Relaxed structures: MnCoAsCl

In MnCoAsCl at 4 GPa, every Co atom was replaced by Cr, Fe or Pd. Each began in the structure of MnCoAsCl, and the atoms and the lattice relaxed at 4 GPa within its symmetry.

MnCoAsCl (P3m1), at 4 GPa, spin-polarized, relaxed in PBEsol (VASP):
{"group": "P3m1", "cell": {"a": 3.299, "c": 5.946}, "sites": [["As", "1c", "2/3", "1/3", 0.7638], ["Cl", "1b", "1/3", "2/3", 0.2472], ["Co", "1a", 0, 0, 0.9695], ["Mn", "1a", 0, 0, 0.5194]]}

MnCrAsCl (P3m1), at 4 GPa, spin-polarized, relaxed in PBEsol (VASP):
{"group": "P3m1", "cell": {"a": 3.511, "c": 5.988}, "sites": [["As", "1c", "2/3", "1/3", 0.753], ["Cl", "1b", "1/3", "2/3", 0.2397], ["Cr", "1a", 0, 0, 0.9835], ["Mn", "1a", 0, 0, 0.5238]]}

MnFeAsCl (P3m1), at 4 GPa, spin-polarized, relaxed in PBEsol (VASP):
{"group": "P3m1", "cell": {"a": 3.592, "c": 5.482}, "sites": [["As", "1c", "2/3", "1/3", 0.7758], ["Cl", "1b", "1/3", "2/3", 0.2541], ["Fe", "1a", 0, 0, 0.9521], ["Mn", "1a", 0, 0, 0.5179]]}

MnPdAsCl (P3m1), at 4 GPa, spin-polarized, relaxed in PBEsol (VASP):
{"group": "P3m1", "cell": {"a": 3.32, "c": 6.749}, "sites": [["As", "1c", "2/3", "1/3", 0.7326], ["Cl", "1b", "1/3", "2/3", 0.2905], ["Mn", "1a", 0, 0, 0.5181], ["Pd", "1a", 0, 0, 0.9588]]}
